Relaxed structures: BaBiO3

In BaBiO3, one Bi atom in 6 (site 2 of 2) was replaced by Te or Pb. All runs used one cell of 30 atoms, in which the atoms and the lattice relaxed.

BaBiO3 (P-1), relaxed in HSE06:
{"group": "P-1", "cell": {"a": 6.126, "b": 6.128, "c": 6.152, "alpha": 119.55, "beta": 90.31, "gamma": 119.88}, "sites": [["Ba", "2i", 0.2492, 0.4933, 0.7414], ["Bi", "1a", 0, 0, 0], ["Bi", "1f", 0.5, 0, 0.5], ["O", "2i", 0.2177, 0.9958, 0.6954], ["O", "2i", 0.2655, 0.9304, 0.1893], ["O", "2i", 0.298, 0.522, 0.3016]]}

Te substituting for Bi (site 2 of 2) in BaBiO3 (P-1), 1 in 6, relaxed in PBEsol:
{"group": "P-1", "cell": {"a": 6.192, "b": 8.619, "c": 10.602, "alpha": 113.82, "beta": 106.81, "gamma": 90.45}, "sites": [["Ba", "2i", 0.0116, 0.7498, 0.0002], ["Ba", "2i", 0.3274, 0.5863, 0.6693], ["Ba", "2i", 0.3418, 0.083, 0.6696], ["Bi", "1e", 0.5, 0.5, 0], ["Bi", "2i", 0.1673, 0.6673, 0.3345], ["Bi", "2i", 0.1682, 0.168, 0.336], ["O", "2i", 0.0051, 0.7066, 0.5038], ["O", "2i", 0.0876, 0.9094, 0.3298], ["O", "2i", 0.1607, 0.459, 0.8304], ["O", "2i", 0.2086, 0.8828, 0.8509], ["O", "2i", 0.2435, 0.4215, 0.3318], ["O", "2i", 0.3311, 0.6278, 0.1699], ["O", "2i", 0.3571, 0.0323, 0.1489], ["O", "2i", 0.4199, 0.2232, 0.9994], ["O", "2i", 0.4987, 0.7987, 0.5039], ["Te", "1d", 0.5, 0, 0]]}

Pb substituting for Bi (site 2 of 2) in BaBiO3 (P-1), 1 in 6, relaxed in PBEsol:
{"group": "P-1", "cell": {"a": 6.162, "b": 8.626, "c": 10.583, "alpha": 113.99, "beta": 106.77, "gamma": 90.2}, "sites": [["Ba", "2i", 0.0064, 0.7526, 0.9996], ["Ba", "2i", 0.3269, 0.5873, 0.67], ["Ba", "2i", 0.3426, 0.0821, 0.669], ["Bi", "1e", 0.5, 0.5, 0], ["Bi", "2i", 0.1662, 0.6662, 0.3325], ["Bi", "2i", 0.1663, 0.1664, 0.3327], ["O", "2i", 0.0056, 0.7042, 0.495], ["O", "2i", 0.0914, 0.9101, 0.3329], ["O", "2i", 0.1602, 0.4554, 0.8315], ["O", "2i", 0.1694, 0.8763, 0.8333], ["O", "2i", 0.2389, 0.4202, 0.3276], ["O", "2i", 0.3285, 0.6271, 0.1685], ["O", "2i", 0.336, 0.04, 0.1666], ["O", "2i", 0.4262, 0.2491, 0.0025], ["O", "2i", 0.4896, 0.7874, 0.495], ["Pb", "1d", 0.5, 0, 0]]}

Pb substituting for Bi (site 2 of 2) in BaBiO3 (P-1), 1 in 6, relaxed in r2SCAN:
{"group": "P-1", "cell": {"a": 6.184, "b": 8.664, "c": 10.632, "alpha": 114.0, "beta": 106.8, "gamma": 90.17}, "sites": [["Ba", "2i", 0.004, 0.7529, 0.9999], ["Ba", "2i", 0.3289, 0.5871, 0.6694], ["Ba", "2i", 0.3403, 0.0821, 0.669], ["Bi", "1e", 0.5, 0.5, 0], ["Bi", "2i", 0.1661, 0.6661, 0.3323], ["Bi", "2i", 0.1662, 0.1662, 0.3323], ["O", "2i", 0.0067, 0.7098, 0.4936], ["O", "2i", 0.0995, 0.9084, 0.3321], ["O", "2i", 0.158, 0.4501, 0.8305], ["O", "2i", 0.1696, 0.8819, 0.8335], ["O", "2i", 0.2312, 0.4223, 0.3293], ["O", "2i", 0.3271, 0.6214, 0.1693], ["O", "2i", 0.3361, 0.0466, 0.1665], ["O", "2i", 0.4349, 0.2475, 0.0013], ["O", "2i", 0.4871, 0.7818, 0.4935], ["Pb", "1d", 0.5, 0, 0]]}
